RuCo11 (Pmm2)

The starting structure is that of Co (P6_3/mmc), with 1/12 of the Co replaced by Ru in one ordered arrangement.

How was it computed?
The geometry is from PBE (420 eV cutoff) under symmetry constraints. Single-point runs followed with r2SCAN. Values from the machine-learned potential MACE-MPA-0 follow a separate relaxation.

Computing times, on virtual CPUs of a shared Intel Xeon (Granite Rapids) server
Method | k-points | One run
PBE | 12×3×7 | 2 min on 12 CPUs
r2SCAN | 12×3×7 | 4.4 min on 4 CPUs
MACE-MPA-0 | n/a | under 1 s on 1 CPU
One run is the wall time to compute the 12-atom cell from scratch, at fixed geometry with those k-points, plus any analysis of its bands, orbitals and charges, which differs between methods.

The spins were started parallel, and another order may lie lower. The k-mesh alone can make changes of about 3% in the density of states, so its trend here is hardly resolved.

What does the calculation predict?
Property | Method and value
Formation energy (eV/atom) | PBE gives 0.050, MACE-MPA-0 gives 0.046
Spin moment per atom (μB) | PBE gives 1.46, r2SCAN gives 1.66
Volume per atom (Å³) | PBE gives 11.16, MACE-MPA-0 gives 11.17
Bulk modulus (GPa) | MACE-MPA-0 gives 204

It has no band gap in PBE, and the states at the Fermi level are mainly Co d.

What is known of its stability?
At 0 K, MACE-MPA-0 finds no imaginary vibration at the zone centre. In PBE it is unstable against its elements.

Where are the atoms?
The crystal is orthorhombic (Pmm2). Its primitive cell in extended XYZ format, in Å:
12
Lattice="2.5209 0 0 0 12.1603 0 0 0 4.3676" pbc="T T T"
Co 1.26 10.07 0.715
Co 0 8.087 1.462
Co 1.26 6.08 0.729
Co 0 4.073 1.462
Co 1.26 2.09 0.715
Co 0 10.096 2.93
Co 1.26 8.079 3.64
Co 0 6.08 2.914
Co 1.26 4.081 3.64
Co 0 2.064 2.93
Co 1.26 0 3.631
Ru 0 0 1.438